Relaxed structures: InGa4Al3As8

In InGa4Al3As8, one Ga atom in 16 (site 4 of 4) was replaced by Si, Fe or Cd. All runs used one cell of 64 atoms, in which the atoms and the lattice relaxed.

InGa4Al3As8 (Pm), relaxed in r2SCAN+D3(BJ):
{"group": "Pm", "cell": {"a": 6.977, "b": 4.028, "c": 13.38, "beta": 100.08}, "sites": [["Al", "1b", 0.0008, 0.5, 0.5002], ["Al", "1b", 0.5003, 0.5, 0.9999], ["Al", "1b", 0.753, 0.5, 0.7548], ["As", "1a", 0.1741, 0, 0.5663], ["As", "1a", 0.4341, 0, 0.3018], ["As", "1a", 0.6879, 0, 0.061], ["As", "1a", 0.9375, 0, 0.8155], ["As", "1b", 0.1863, 0.5, 0.0602], ["As", "1b", 0.4371, 0.5, 0.813], ["As", "1b", 0.7063, 0.5, 0.5709], ["As", "1b", 0.9378, 0.5, 0.3124], ["Ga", "1a", 0.0002, 0, 0.0003], ["Ga", "1a", 0.2477, 0, 0.7524], ["Ga", "1a", 0.752, 0, 0.2471], ["Ga", "1b", 0.2457, 0.5, 0.2452], ["In", "1a", 0.4991, 0, 0.4991]]}

Si substituting for Ga (site 4 of 4) in InGa4Al3As8 (Pm), 1 in 16, relaxed in r2SCAN:
64
Lattice="-7.025 8.1159 0.0027 -7.025 -8.1159 0.0027 4.6781 0 13.2207" pbc="T T T"
Al -10.543 -2.045 0.026
Ga -6.999 0 0.02
Ga -0.006 0 0
Al -10.543 2.045 0.026
As -5.863 -6.088 0.793
As -9.36 -4.066 0.803
As -5.853 -2.035 0.79
As -2.338 0 0.804
As -5.853 2.035 0.79
As -9.36 4.066 0.803
As -5.863 6.088 0.793
As -9.356 0 0.876
Ga -5.857 -6.062 3.236
Ga -5.867 -2.002 3.233
Ga -5.867 2.002 3.233
Ga -5.857 6.062 3.236
Ga -2.343 -4.04 3.262
Si -9.358 0 3.289
Ga -2.31 0 3.273
Ga -2.343 4.04 3.262
As -4.7 -4.035 3.997
As -11.664 0 3.98
As -4.673 0 3.997
As -4.7 4.035 3.997
As -8.228 -1.988 4.103
As -1.148 -2.031 4.128
As -8.228 1.988 4.103
As -1.148 2.031 4.128
In -4.695 -4.044 6.606
Al -8.211 -2.006 6.622
Al -1.166 -2.035 6.613
In -11.706 0 6.617
In -4.685 0 6.607
Al -8.211 2.006 6.622
Al -1.166 2.035 6.613
In -4.695 4.044 6.606
As -3.415 -6.078 7.548
As -7.139 -4.04 7.475
As -7.126 0 7.495
As -0.106 0 7.474
As -7.139 4.04 7.475
As -3.415 6.078 7.548
As -3.399 -2.026 7.552
As -3.399 2.026 7.552
Ga -0.024 0 9.949
Al -3.507 -6.088 9.985
Ga -0.022 -4.071 9.951
Al -3.501 -2.029 9.988
Ga -7.047 0 9.966
Al -3.501 2.029 9.988
Ga -0.022 4.071 9.951
Al -3.507 6.088 9.985
As 1.162 -2.032 10.742
As 1.162 2.032 10.742
As -2.353 -4.061 10.777
As -5.85 -2.018 10.772
As -9.38 0 10.78
As -2.36 0 10.791
As -5.85 2.018 10.772
As -2.353 4.061 10.777
Ga -2.346 -4.058 13.221
Al 1.171 -2.024 13.212
Al 1.171 2.024 13.212
Ga -2.346 4.058 13.221

Si substituting for Ga (site 4 of 4) in InGa4Al3As8 (Pm), 1 in 16, relaxed in PBEsol:
64
Lattice="-7.0132 8.1042 0.0048 -7.0132 -8.1042 0.0048 4.6663 0 13.2011" pbc="T T T"
Ga -7.011 -4.053 0.004
Al -10.526 -2.042 0.031
Ga -6.987 0 0.025
Ga -0.006 0 0.001
Al -10.526 2.042 0.031
Ga -7.011 4.053 0.004
As -5.855 -6.08 0.795
As -9.342 -4.061 0.805
As -5.844 -2.033 0.792
As -2.333 0 0.804
As -5.844 2.033 0.792
As -9.342 4.061 0.805
As -5.855 6.08 0.795
As -9.338 0 0.877
Ga -5.844 -6.053 3.233
Ga -5.86 -1.997 3.231
Ga -5.86 1.997 3.231
Ga -5.844 6.053 3.233
Ga -2.341 -4.033 3.258
Si -9.345 0 3.286
Ga -2.306 0 3.269
Ga -2.341 4.033 3.258
As -4.693 -4.026 3.996
As -11.648 0 3.982
As -4.665 0 3.996
As -4.693 4.026 3.996
As -8.216 -1.986 4.095
As -1.145 -2.028 4.119
As -8.216 1.986 4.095
As -1.145 2.028 4.119
In -4.69 -4.038 6.6
Al -8.198 -2.001 6.609
Al -1.162 -2.033 6.599
In -11.688 0 6.612
In -4.68 0 6.6
Al -8.198 2.001 6.609
Al -1.162 2.033 6.599
In -4.69 4.038 6.6
As -3.413 -6.068 7.537
As -7.128 -4.032 7.469
As -3.395 -2.023 7.541
As -7.114 0 7.49
As -0.107 0 7.465
As -3.395 2.023 7.541
As -7.128 4.032 7.469
As -3.413 6.068 7.537
Ga -0.026 -4.067 9.938
Ga -0.029 0 9.935
Ga -0.026 4.067 9.938
Al -3.507 -6.079 9.974
Al -3.5 -2.026 9.976
Ga -7.039 0 9.955
Al -3.5 2.026 9.976
Al -3.507 6.079 9.974
As 1.152 -2.03 10.724
As 1.152 2.03 10.724
As -2.351 -4.056 10.764
As -5.847 -2.015 10.759
As -9.366 0 10.769
As -2.358 0 10.779
As -5.847 2.015 10.759
As -2.351 4.056 10.764
Al 1.164 -2.021 13.194
Al 1.164 2.021 13.194

Fe substituting for Ga (site 4 of 4) in InGa4Al3As8 (Pm), 1 in 16, spin-polarized, relaxed in r2SCAN:
64
Lattice="-7.0106 8.0933 0.001 -7.0106 -8.0933 0.001 4.6718 0 13.2283" pbc="T T T"
Ga -7.012 -4.047 0.003
Al -10.513 -2.017 0.004
Al -3.505 -2.024 0.001
Ga -7.016 0 0.007
Ga -0.002 0 0.001
Al -10.513 2.017 0.004
Al -3.505 2.024 0.001
Ga -7.012 4.047 0.003
As -5.848 -6.071 0.796
As -9.343 -4.045 0.81
As -5.849 -2.024 0.798
As -9.345 0 0.837
As -2.333 0 0.807
As -5.849 2.024 0.798
As -9.343 4.045 0.81
As -5.848 6.071 0.796
Ga -5.867 -6.072 3.244
Ga -5.864 -2.027 3.246
Ga -5.864 2.027 3.246
Ga -5.867 6.072 3.244
Ga -9.324 -4.044 3.273
Fe -9.319 0 3.284
Ga -2.322 0 3.27
Ga -9.324 4.044 3.273
As -4.672 -4.051 3.994
As -11.66 0 3.965
As -4.678 0 3.993
As -4.672 4.051 3.994
As -8.184 -2.011 4.131
As -1.171 -2.022 4.137
As -8.184 2.011 4.131
As -1.171 2.022 4.137
In -4.678 -4.048 6.603
Al -8.172 -2.027 6.616
Al -1.165 -2.024 6.623
In -11.684 0 6.585
In -4.68 0 6.603
Al -8.172 2.027 6.616
Al -1.165 2.024 6.623
In -4.678 4.048 6.603
As -3.394 -6.073 7.546
As -7.111 -4.048 7.496
As -7.115 0 7.49
As -0.098 0 7.487
As -7.111 4.048 7.496
As -3.394 6.073 7.546
As -3.397 -2.023 7.553
As -3.397 2.023 7.553
Al -3.495 -6.071 9.98
Ga -0.021 -4.046 9.957
Al -3.496 -2.024 9.985
Ga -7.031 0 9.953
Ga -0.018 0 9.954
Al -3.496 2.024 9.985
Ga -0.021 4.046 9.957
Al -3.495 6.071 9.98
As -2.345 -4.048 10.786
As -5.847 -2.023 10.758
As 1.166 -2.023 10.757
As -9.355 0 10.786
As -2.344 0 10.787
As -5.847 2.023 10.758
As 1.166 2.023 10.757
As -2.345 4.048 10.786

Fe substituting for Ga (site 4 of 4) in InGa4Al3As8 (Pm), 1 in 16, spin-polarized, relaxed in PBEsol:
64
Lattice="-6.9961 8.0739 0.0007 -6.9961 -8.0739 0.0007 4.6626 0 13.2053" pbc="T T T"
Ga -6.996 -4.038 0.006
Al -10.486 -2.002 0.008
Al -3.499 -2.021 0.003
Ga -7.013 0 0.013
Ga 0.001 0 0.004
Al -10.486 2.002 0.008
Al -3.499 2.021 0.003
Ga -6.996 4.038 0.006
As -5.834 -6.058 0.8
As -9.322 -4.032 0.81
As -5.841 -2.018 0.8
As -2.326 0 0.807
As -5.841 2.018 0.8
As -9.322 4.032 0.81
As -5.834 6.058 0.8
As -9.324 0 0.879
Ga -5.847 -6.067 3.245
Ga -5.861 -2.024 3.246
Ga -5.861 2.024 3.246
Ga -5.847 6.067 3.245
Ga -9.298 -4.025 3.27
Fe -9.296 0 3.276
Ga -2.319 0 3.265
Ga -9.298 4.025 3.27
As -11.589 0 3.944
As -4.661 -4.042 3.989
As -4.67 0 3.988
As -4.661 4.042 3.989
As -8.186 -1.971 4.104
As -1.165 -2.017 4.126
As -8.186 1.971 4.104
As -1.165 2.017 4.126
In -4.669 -4.04 6.59
Al -8.153 -2.021 6.585
Al -1.16 -2.019 6.605
In -11.663 0 6.557
In -4.673 0 6.59
Al -8.153 2.021 6.585
Al -1.16 2.019 6.605
In -4.669 4.04 6.59
As -3.387 -6.062 7.527
As -7.096 -4.035 7.482
As -3.391 -2.019 7.537
As -7.101 0 7.476
As -0.096 0 7.476
As -3.391 2.019 7.537
As -7.096 4.035 7.482
As -3.387 6.062 7.527
Ga -0.022 -4.039 9.939
Ga -7.017 0 9.933
Ga -0.018 0 9.937
Ga -0.022 4.039 9.939
Al -3.49 -6.058 9.961
Al -3.491 -2.018 9.969
Al -3.491 2.018 9.969
Al -3.49 6.058 9.961
As -5.838 -2.016 10.741
As 1.16 -2.019 10.737
As -5.838 2.016 10.741
As 1.16 2.019 10.737
As -2.339 -4.039 10.769
As -9.334 0 10.769
As -2.338 0 10.772
As -2.339 4.039 10.769

Cd substituting for Ga (site 4 of 4) in InGa4Al3As8 (Pm), 1 in 16, relaxed in r2SCAN:
64
Lattice="-7.0307 8.0961 -0.0024 -7.0307 -8.0961 -0.0024 4.6917 0 13.27" pbc="T T T"
Ga -7.035 -4.048 0.005
Al -3.515 -2.028 0.01
Ga 0 0 0.006
Al -3.515 2.028 0.01
Ga -7.035 4.048 0.005
As -9.377 0 0.674
As -5.863 -6.072 0.797
As -9.37 -4.039 0.81
As -5.866 -2.022 0.803
As -2.338 0 0.814
As -5.866 2.022 0.803
As -9.37 4.039 0.81
As -5.863 6.072 0.797
Ga -5.921 -6.086 3.256
Ga -9.338 -4.037 3.283
Ga -5.857 -2.061 3.263
Cd -9.32 0 3.275
Ga -2.336 0 3.279
Ga -5.857 2.061 3.263
Ga -9.338 4.037 3.283
Ga -5.921 6.086 3.256
As -4.661 -4.087 4
As -11.817 0 4.019
As -4.692 0 4
As -4.661 4.087 4
As -1.202 -2.021 4.145
As -1.202 2.021 4.145
As -8.114 -2.125 4.198
As -8.114 2.125 4.198
In -4.692 -4.062 6.611
Al -8.174 -2.056 6.647
Al -1.176 -2.018 6.634
In -4.699 0 6.612
In 2.32 0 6.609
Al -1.176 2.018 6.634
Al -8.174 2.056 6.647
In -4.692 4.062 6.611
As -7.121 -4.077 7.533
As -7.135 0 7.508
As -0.108 0 7.527
As -7.121 4.077 7.533
As -3.394 -6.082 7.57
As -3.413 -2.028 7.569
As -3.413 2.028 7.569
As -3.394 6.082 7.57
Al -3.497 -6.071 10.012
Ga -0.015 -4.026 9.989
Al -3.505 -2.024 10.012
Ga -7.045 0 9.975
Ga -0.011 0 9.987
Al -3.505 2.024 10.012
Ga -0.015 4.026 9.989
Al -3.497 6.071 10.012
As -2.345 -4.044 10.82
As -5.869 -2.041 10.762
As 1.181 -2.016 10.801
As -9.373 0 10.817
As -2.333 0 10.801
As -5.869 2.041 10.762
As 1.181 2.016 10.801
As -2.345 4.044 10.82
Al -5.853 -2.018 13.234
Al -5.853 2.018 13.234
Ga -2.351 0 13.251

Cd substituting for Ga (site 4 of 4) in InGa4Al3As8 (Pm), 1 in 16, relaxed in PBEsol:
64
Lattice="-7.018 8.0822 -0.0011 -7.018 -8.0822 -0.0011 4.6808 0 13.248" pbc="T T T"
Ga -7.02 -4.041 0.008
Al -3.509 -2.025 0.012
Ga 0.002 0 0.007
Al -3.509 2.025 0.012
Ga -7.02 4.041 0.008
As -9.357 0 0.687
As -5.853 -6.061 0.801
As -9.35 -4.031 0.813
As -5.857 -2.018 0.805
As -2.331 0 0.814
As -5.857 2.018 0.805
As -9.35 4.031 0.813
As -5.853 6.061 0.801
Ga -5.91 -6.077 3.256
Ga -9.321 -4.028 3.28
Ga -5.845 -2.058 3.261
Cd -9.303 0 3.27
Ga -2.332 0 3.275
Ga -5.845 2.058 3.261
Ga -9.321 4.028 3.28
Ga -5.91 6.077 3.256
As -4.653 -4.081 3.996
As -11.782 0 4.012
As -4.684 0 3.996
As -4.653 4.081 3.996
As -1.2 -2.018 4.133
As -1.2 2.018 4.133
As -8.104 -2.111 4.184
As -8.104 2.111 4.184
In -4.687 -4.055 6.601
Al -8.16 -2.052 6.631
Al -1.174 -2.014 6.617
In -4.694 0 6.602
In 2.31 0 6.595
Al -1.174 2.014 6.617
Al -8.16 2.052 6.631
In -4.687 4.055 6.601
As -7.109 -4.071 7.523
As -7.124 0 7.498
As -0.108 0 7.517
As -7.109 4.071 7.523
As -3.392 -6.073 7.555
As -3.41 -2.025 7.556
As -3.41 2.025 7.556
As -3.392 6.073 7.555
Al -3.494 -6.061 9.996
Ga -0.018 -4.019 9.973
Al -3.503 -2.02 9.999
Ga -7.035 0 9.96
Ga -0.013 0 9.971
Al -3.503 2.02 9.999
Ga -0.018 4.019 9.973
Al -3.494 6.061 9.996
As -5.865 -2.037 10.745
As -5.865 2.037 10.745
As -2.341 -4.037 10.805
As 1.173 -2.012 10.783
As -9.357 0 10.803
As -2.329 0 10.788
As 1.173 2.012 10.783
As -2.341 4.037 10.805
Al -5.845 -2.014 13.216
Ga -2.347 0 13.233
Al -5.845 2.014 13.216

Cd substituting for Ga (site 4 of 4) in InGa4Al3As8 (Pm), 1 in 16, relaxed in r2SCAN+D3(BJ):
64
Lattice="-6.9971 8.0568 -0.0024 -6.9971 -8.0568 -0.0024 4.6693 0 13.208" pbc="T T T"
Ga -7.001 -4.028 0.005
Al -3.498 -2.018 0.01
Ga 0 0 0.006
Al -3.498 2.018 0.01
Ga -7.001 4.028 0.005
As -9.332 0 0.671
As -5.835 -6.042 0.793
As -9.325 -4.019 0.806
As -5.838 -2.012 0.799
As -2.326 0 0.81
As -5.838 2.012 0.799
As -9.325 4.019 0.806
As -5.835 6.042 0.793
Ga -5.894 -6.056 3.241
Ga -5.828 -2.051 3.247
Ga -5.828 2.051 3.247
Ga -5.894 6.056 3.241
Ga -9.292 -4.016 3.266
Cd -9.273 0 3.259
Ga -2.324 0 3.263
Ga -9.292 4.016 3.266
As -4.638 -4.068 3.98
As -11.759 0 3.998
As -4.669 0 3.979
As -4.638 4.068 3.98
As -1.197 -2.011 4.125
As -1.197 2.011 4.125
As -8.074 -2.115 4.179
As -8.074 2.115 4.179
In -4.671 -4.042 6.579
Al -8.135 -2.046 6.615
Al -1.17 -2.008 6.601
In -4.678 0 6.58
In 2.308 0 6.576
Al -8.135 2.046 6.615
Al -1.17 2.008 6.601
In -4.671 4.042 6.579
As -3.377 -6.052 7.536
As -7.088 -4.058 7.499
As -3.396 -2.018 7.535
As -7.102 0 7.474
As -0.108 0 7.493
As -3.396 2.018 7.535
As -7.088 4.058 7.499
As -3.377 6.052 7.536
Ga -0.016 -4.006 9.943
Ga -7.012 0 9.929
Ga -0.011 0 9.94
Ga -0.016 4.006 9.943
Al -3.481 -6.042 9.966
Al -3.49 -2.014 9.966
Al -3.49 2.014 9.966
Al -3.481 6.042 9.966
As -5.843 -2.031 10.712
As -5.843 2.031 10.712
As -2.334 -4.024 10.77
As 1.175 -2.006 10.751
As -9.328 0 10.767
As -2.321 0 10.752
As 1.175 2.006 10.751
As -2.334 4.024 10.77
Al -5.826 -2.009 13.173
Ga -2.338 0 13.191
Al -5.826 2.009 13.173
